Crystal record: VMnB4 (Pmmm)

The starting structure is that of MoB2 (P6/mmm), with Mo replaced by equal parts of V and Mn in one ordered arrangement.

How was it computed?
The geometry is from PBE (GPAW, 500 eV cutoff) under symmetry constraints. Values from the machine-learned potential MACE-MPA-0 follow a separate relaxation.

Computing times, on virtual CPUs of a shared server
Method | k-points | One run
PBE (GPAW) | 13×13×8 | 2.5 min on 8 CPUs
MACE-MPA-0 | n/a | under 1 s on 1 CPU
One run is the wall time to compute the 6-atom cell from scratch, at fixed geometry with those k-points, plus any analysis of its bands, orbitals and charges, which differs between methods.

The density of states is a broadened average over interpolated bands, and can be 20% or more from the value at the Fermi level itself. The formation energy's elemental references include antiferromagnetic fcc Mn. Bulk VMnB4 was computed with parallel spins. At its relaxed geometry under PBE, one antiparallel start ends about 175 meV per magnetic atom higher, and no other order was tried.

Where are the atoms?
The crystal is orthorhombic (Pmmm). Its primitive cell in POSCAR format:
VMnB4
1.0
0 0 2.9994
-3.0046 0 0
0 -5.1592 0
B V Mn
4 1 1
Direct
0.5 0.5 0.835
0 0.5 0.6687
0 0.5 0.3313
0.5 0.5 0.165
0.5 0 0.5
0 0 0

What does the calculation predict?
Formation energy (eV/atom): PBE gives −0.474, MACE-MPA-0 gives −0.527
Spin moment per atom (μB): PBE gives 0.27
Volume per atom (Å³): PBE gives 7.75, MACE-MPA-0 gives 7.60
Bulk modulus (GPa): MACE-MPA-0 gives 251
Density of states at E_F (states/eV per atom): PBE gives 0.41

It has no band gap in PBE, and the states at the Fermi level are mainly Mn d and V d.

What is known of its stability?
At 0 K, MACE-MPA-0 finds no imaginary vibration in a supercell of 48 atoms.